Relaxed structures: TiMn2Ga3

The outermost plane of Ga on both faces of a (100) film of TiMn2Ga3 was replaced by Al, Zn or Sn. The film has 24 atoms in its cell. They relaxed, at the in-plane lattice that an earlier step gave it.

A (100) film of TiMn2Ga3, about 8 Å thick ({110} on the underlying tetragonal axes), spin-polarized, relaxed in PBEsol (doubtful):
24
Lattice="11.3596 0 0 0 3.7837 0 0 0 18.73" pbc="T T F"
Ga 0 1.892 6.388
Ga 3.696 1.892 6.412
Ga 7.664 1.892 6.412
Ti 5.68 0 6.5
Mn 1.828 0 6.625
Mn 9.532 0 6.625
Ga 5.68 1.892 8.332
Mn 3.779 0 8.389
Mn 7.581 0 8.389
Ga 1.945 1.892 8.434
Ga 9.414 1.892 8.434
Ti 0 0 8.471
Mn 1.901 0 10.341
Ti 5.68 0 10.26
Mn 9.459 0 10.341
Ga 3.734 1.892 10.296
Ga 7.625 1.892 10.296
Ga 0 1.892 10.398
Mn 3.852 0 12.105
Mn 7.508 0 12.105
Ti 0 0 12.23
Ga 1.984 1.892 12.318
Ga 5.68 1.892 12.342
Ga 9.375 1.892 12.318

A (100) film of TiMn2Ga3, about 8 Å thick ({110} on the underlying tetragonal axes), spin-polarized, relaxed in r2SCAN (doubtful):
24
Lattice="11.3596 0 0 0 3.7837 0 0 0 18.73" pbc="T T F"
Mn 1.869 0 6.31
Mn 9.491 0 6.31
Ga 0 1.892 6.297
Ga 3.74 1.892 6.34
Ga 7.619 1.892 6.34
Ti 5.68 0 6.396
Ga 5.68 1.892 8.337
Ti 0 0 8.374
Mn 3.772 0 8.355
Mn 7.588 0 8.355
Ga 1.935 1.892 8.377
Ga 9.425 1.892 8.377
Mn 1.908 0 10.375
Ti 5.68 0 10.356
Mn 9.452 0 10.375
Ga 0 1.892 10.393
Ga 3.745 1.892 10.353
Ga 7.615 1.892 10.353
Ti 0 0 12.334
Mn 3.811 0 12.42
Mn 7.549 0 12.42
Ga 1.939 1.892 12.39
Ga 5.68 1.892 12.433
Ga 9.42 1.892 12.39

A (100) film of TiMn2Ga3, about 8 Å thick ({110} on the underlying tetragonal axes), with Al for the outermost Ga, spin-polarized, relaxed in PBEsol:
24
Lattice="11.3596 0 0 0 3.7837 0 0 0 18.9586" pbc="T T F"
Al 0 1.892 6.499
Al 3.627 1.892 6.526
Al 7.733 1.892 6.526
Ti 5.68 0 6.598
Mn 1.772 0 6.803
Mn 9.587 0 6.803
Ga 5.68 1.892 8.398
Mn 3.751 0 8.458
Mn 7.609 0 8.458
Ti 0 0 8.626
Ga 1.923 1.892 8.573
Ga 9.437 1.892 8.573
Ti 5.68 0 10.333
Ga 3.757 1.892 10.385
Ga 7.603 1.892 10.385
Mn 1.929 0 10.501
Mn 9.431 0 10.501
Ga 0 1.892 10.56
Mn 3.908 0 12.155
Mn 7.452 0 12.155
Ti 0 0 12.36
Al 2.053 1.892 12.433
Al 9.306 1.892 12.433
Al 5.68 1.892 12.459

A (100) film of TiMn2Ga3, about 8 Å thick ({110} on the underlying tetragonal axes), with Al for the outermost Ga, spin-polarized, relaxed in r2SCAN (doubtful):
24
Lattice="11.3596 0 0 0 3.7837 0 0 0 18.9586" pbc="T T F"
Al 0 1.892 6.403
Mn 1.858 0 6.518
Ti 5.68 0 6.51
Mn 9.501 0 6.518
Al 3.7 1.892 6.452
Al 7.66 1.892 6.452
Ga 5.68 1.892 8.413
Ti 0 0 8.514
Mn 3.767 0 8.465
Mn 7.593 0 8.465
Ga 1.927 1.892 8.499
Ga 9.433 1.892 8.499
Ti 5.68 0 10.444
Mn 1.913 0 10.494
Mn 9.447 0 10.494
Ga 0 1.892 10.545
Ga 3.753 1.892 10.46
Ga 7.607 1.892 10.46
Ti 0 0 12.449
Mn 3.822 0 12.44
Mn 7.538 0 12.44
Al 1.98 1.892 12.507
Al 9.379 1.892 12.507
Al 5.68 1.892 12.555

A (100) film of TiMn2Ga3, about 8 Å thick ({110} on the underlying tetragonal axes), with Zn for the outermost Ga, spin-polarized, relaxed in PBEsol (doubtful):
24
Lattice="11.3596 0 0 0 3.7837 0 0 0 18.9586" pbc="T T F"
Zn 0 1.892 6.585
Zn 3.72 1.892 6.616
Zn 7.64 1.892 6.616
Mn 1.858 0 6.75
Ti 5.68 0 6.664
Mn 9.501 0 6.75
Mn 3.796 0 8.521
Mn 7.563 0 8.521
Ga 1.946 1.892 8.528
Ga 5.68 1.892 8.45
Ga 9.413 1.892 8.528
Ti 0 0 8.584
Mn 1.883 0 10.438
Ti 5.68 0 10.375
Mn 9.476 0 10.438
Ga 3.734 1.892 10.43
Ga 7.626 1.892 10.43
Ga 0 1.892 10.508
Mn 3.822 0 12.209
Mn 7.538 0 12.209
Ti 0 0 12.294
Zn 1.96 1.892 12.343
Zn 9.399 1.892 12.343
Zn 5.68 1.892 12.374

A (100) film of TiMn2Ga3, about 8 Å thick ({110} on the underlying tetragonal axes), with Zn for the outermost Ga, spin-polarized, relaxed in r2SCAN (doubtful):
24
Lattice="11.3596 0 0 0 3.7837 0 0 0 18.9586" pbc="T T F"
Mn 1.802 0 6.433
Mn 9.558 0 6.433
Ti 5.68 0 6.497
Zn 0 1.892 6.486
Zn 3.739 1.892 6.477
Zn 7.621 1.892 6.477
Mn 3.748 0 8.442
Mn 7.612 0 8.442
Ga 5.68 1.892 8.406
Ga 1.915 1.892 8.48
Ga 9.445 1.892 8.48
Ti 0 0 8.557
Ti 5.68 0 10.402
Mn 1.932 0 10.517
Mn 9.427 0 10.517
Ga 3.765 1.892 10.479
Ga 7.595 1.892 10.479
Ga 0 1.892 10.553
Ti 0 0 12.461
Mn 3.878 0 12.526
Mn 7.482 0 12.526
Zn 1.941 1.892 12.481
Zn 5.68 1.892 12.472
Zn 9.419 1.892 12.481

A (100) film of TiMn2Ga3, about 8 Å thick ({110} on the underlying tetragonal axes), with Sn for the outermost Ga, spin-polarized, relaxed in PBEsol:
24
Lattice="11.3596 0 0 0 3.7837 0 0 0 18.9586" pbc="T T F"
Sn 0 1.892 6.17
Sn 3.662 1.892 6.244
Sn 7.698 1.892 6.244
Ti 5.68 0 6.588
Mn 1.852 0 6.73
Mn 9.508 0 6.73
Mn 3.768 0 8.511
Mn 7.592 0 8.511
Ga 5.68 1.892 8.47
Ti 0 0 8.58
Ga 1.93 1.892 8.563
Ga 9.43 1.892 8.563
Mn 1.912 0 10.447
Ti 5.68 0 10.379
Mn 9.448 0 10.447
Ga 3.75 1.892 10.395
Ga 7.609 1.892 10.395
Ga 0 1.892 10.489
Mn 3.828 0 12.229
Mn 7.532 0 12.229
Ti 0 0 12.37
Sn 2.018 1.892 12.715
Sn 9.342 1.892 12.715
Sn 5.68 1.892 12.789

A (100) film of TiMn2Ga3, about 8 Å thick ({110} on the underlying tetragonal axes), with Sn for the outermost Ga, spin-polarized, relaxed in r2SCAN (doubtful):
24
Lattice="11.3596 0 0 0 3.7837 0 0 0 18.9586" pbc="T T F"
Sn 0 1.892 6.078
Sn 3.687 1.892 6.123
Sn 7.673 1.892 6.123
Mn 1.854 0 6.498
Ti 5.68 0 6.499
Mn 9.506 0 6.498
Mn 3.751 0 8.449
Mn 7.608 0 8.449
Ti 0 0 8.537
Ga 1.908 1.892 8.533
Ga 5.68 1.892 8.451
Ga 9.452 1.892 8.533
Ti 5.68 0 10.421
Ga 3.772 1.892 10.426
Ga 7.588 1.892 10.426
Mn 1.928 0 10.509
Mn 9.431 0 10.509
Ga 0 1.892 10.507
Ti 0 0 12.46
Mn 3.826 0 12.46
Mn 7.534 0 12.46
Sn 1.993 1.892 12.836
Sn 9.366 1.892 12.836
Sn 5.68 1.892 12.881
